Relaxed structures: Rh14CuAl

One point defect at a time was put into Rh14CuAl: Rh vacancy (site 2 of 5); Rh vacancy (site 3 of 5); Rh vacancy (site 5 of 5). The perfect cell has 32 atoms. Its lattice was held, and the atoms relaxed.

Rh14CuAl (P4/mmm), relaxed in r2SCAN:
{"group": "P4/mmm", "cell": {"a": 5.364, "c": 7.57}, "sites": [["Al", "1d", 0.5, 0.5, 0.5], ["Cu", "1b", 0, 0, 0.5], ["Rh", "1a", 0, 0, 0], ["Rh", "1c", 0.5, 0.5, 0], ["Rh", "2e", 0, 0.5, 0.5], ["Rh", "2f", 0, 0.5, 0], ["Rh", "8r", 0.2501, 0.2501, 0.2491]]}

Rh14CuAl (P4/mmm), relaxed in PBEsol:
{"group": "P4/mmm", "cell": {"a": 5.337, "c": 7.536}, "sites": [["Al", "1d", 0.5, 0.5, 0.5], ["Cu", "1b", 0, 0, 0.5], ["Rh", "1a", 0, 0, 0], ["Rh", "1c", 0.5, 0.5, 0], ["Rh", "2e", 0, 0.5, 0.5], ["Rh", "2f", 0, 0.5, 0], ["Rh", "8r", 0.2499, 0.2499, 0.2486]]}

A neutral Rh vacancy (site 2 of 5) in Rh14CuAl (P4/mmm), 32-atom cell, relaxed in r2SCAN:
{"group": "I4/mmm", "cell": {"a": 7.586, "c": 15.139}, "sites": [["Al", "4e", 0, 0, 0.2485], ["Cu", "4d", 0, 0.5, 0.25], ["Rh", "2b", 0, 0, 0.5], ["Rh", "4c", 0, 0.5, 0], ["Rh", "8f", 0.25, 0.25, 0.25], ["Rh", "8h", 0.2455, 0.2455, 0], ["Rh", "16n", 0, 0.2478, 0.1226], ["Rh", "16n", 0, 0.2492, 0.3749]]}

A neutral Rh vacancy (site 2 of 5) in Rh14CuAl (P4/mmm), 32-atom cell, relaxed in PBEsol:
{"group": "I4/mmm", "cell": {"a": 7.548, "c": 15.072}, "sites": [["Al", "4e", 0, 0, 0.2487], ["Cu", "4d", 0, 0.5, 0.25], ["Rh", "2b", 0, 0, 0.5], ["Rh", "4c", 0, 0.5, 0], ["Rh", "8f", 0.25, 0.25, 0.25], ["Rh", "8h", 0.2457, 0.2457, 0], ["Rh", "16n", 0, 0.248, 0.1225], ["Rh", "16n", 0, 0.2496, 0.3752]]}

A neutral Rh vacancy (site 3 of 5) in Rh14CuAl (P4/mmm), 32-atom cell, relaxed in r2SCAN:
{"group": "Fmmm", "cell": {"a": 10.729, "b": 10.729, "c": 15.139}, "sites": [["Al", "8h", 0, 0.247, 0], ["Cu", "8g", 0.2465, 0, 0], ["Rh", "4b", 0, 0, 0.5], ["Rh", "8c", 0, 0.25, 0.25], ["Rh", "8d", 0.25, 0, 0.25], ["Rh", "8e", 0.25, 0.25, 0], ["Rh", "8f", 0.25, 0.25, 0.25], ["Rh", "8i", 0, 0, 0.2484], ["Rh", "32p", 0.1235, 0.1246, 0.1244], ["Rh", "32p", 0.1256, 0.1246, 0.3742]]}

A neutral Rh vacancy (site 3 of 5) in Rh14CuAl (P4/mmm), 32-atom cell, relaxed in PBEsol:
{"group": "Fmmm", "cell": {"a": 10.674, "b": 10.674, "c": 15.072}, "sites": [["Al", "8h", 0, 0.2463, 0], ["Cu", "8g", 0.2468, 0, 0], ["Rh", "4b", 0, 0, 0.5], ["Rh", "8c", 0, 0.25, 0.25], ["Rh", "8d", 0.25, 0, 0.25], ["Rh", "8e", 0.25, 0.25, 0], ["Rh", "8f", 0.25, 0.25, 0.25], ["Rh", "8i", 0, 0, 0.2486], ["Rh", "32p", 0.1238, 0.1244, 0.1248], ["Rh", "32p", 0.1257, 0.1246, 0.3741]]}

A neutral Rh vacancy (site 5 of 5) in Rh14CuAl (P4/mmm), 32-atom cell, relaxed in r2SCAN:
31
Lattice="-5.3645 5.3645 0 -5.3645 -5.3645 0 5.3645 0 7.5697" pbc="T T T"
Rh -5.346 -5.346 0.033
Rh -5.342 -2.711 0.04
Rh -2.699 -2.699 0.026
Rh -8.075 0.023 0.04
Rh -6.71 -1.345 1.887
Rh -4.027 -1.343 1.892
Rh -1.345 -1.345 1.883
Rh -6.708 1.338 1.892
Rh -4.023 1.342 1.901
Rh -1.351 1.343 1.884
Rh -4.022 4.014 1.884
Rh -2.711 -5.326 3.734
Rh -5.326 -2.711 3.734
Cu 0.019 0.019 3.746
Al -2.689 -2.689 3.767
Rh 0 -2.672 3.803
Cu -5.368 -0.004 3.786
Rh -2.672 0 3.803
Al -2.684 2.68 3.8
Rh -1.348 4.016 5.628
Rh -1.336 -4.019 5.689
Rh -4.019 -1.336 5.689
Rh -1.341 -1.341 5.703
Rh 1.337 -1.34 5.686
Rh -4.022 1.343 5.71
Rh -1.34 1.337 5.686
Rh 1.344 1.344 5.678
Rh 2.698 -0.019 7.547
Rh -0.019 2.698 7.547
Rh 0.002 0.002 7.568
Rh 2.679 2.679 7.566

A neutral Rh vacancy (site 5 of 5) in Rh14CuAl (P4/mmm), 32-atom cell, relaxed in PBEsol:
31
Lattice="-5.3369 5.3369 0 -5.3369 -5.3369 0 5.3369 0 7.5359" pbc="T T T"
Rh -5.321 -5.321 0.028
Rh -5.315 -2.695 0.038
Rh -2.682 -2.682 0.022
Rh -8.032 0.022 0.038
Rh -6.674 -1.337 1.874
Rh -4.009 -1.334 1.879
Rh -1.336 -1.336 1.872
Rh -6.671 1.328 1.879
Rh -4.002 1.335 1.886
Rh -1.337 1.334 1.873
Rh -4.003 4 1.873
Rh -2.693 -5.304 3.723
Rh -5.304 -2.693 3.723
Al -2.682 -2.682 3.739
Cu 0.018 0.018 3.732
Rh -0.001 -2.658 3.784
Cu -5.34 -0.003 3.77
Rh -2.658 -0.001 3.784
Al -2.671 2.666 3.78
Rh -1.339 3.998 5.619
Rh -1.329 -4 5.666
Rh -4 -1.329 5.666
Rh -1.335 -1.335 5.683
Rh 1.329 -1.332 5.664
Rh -4.002 1.335 5.686
Rh -1.332 1.329 5.664
Rh 1.336 1.336 5.656
Rh 0.001 0.001 7.533
Rh 2.68 -0.015 7.518
Rh -0.015 2.68 7.518
Rh 2.666 2.666 7.533
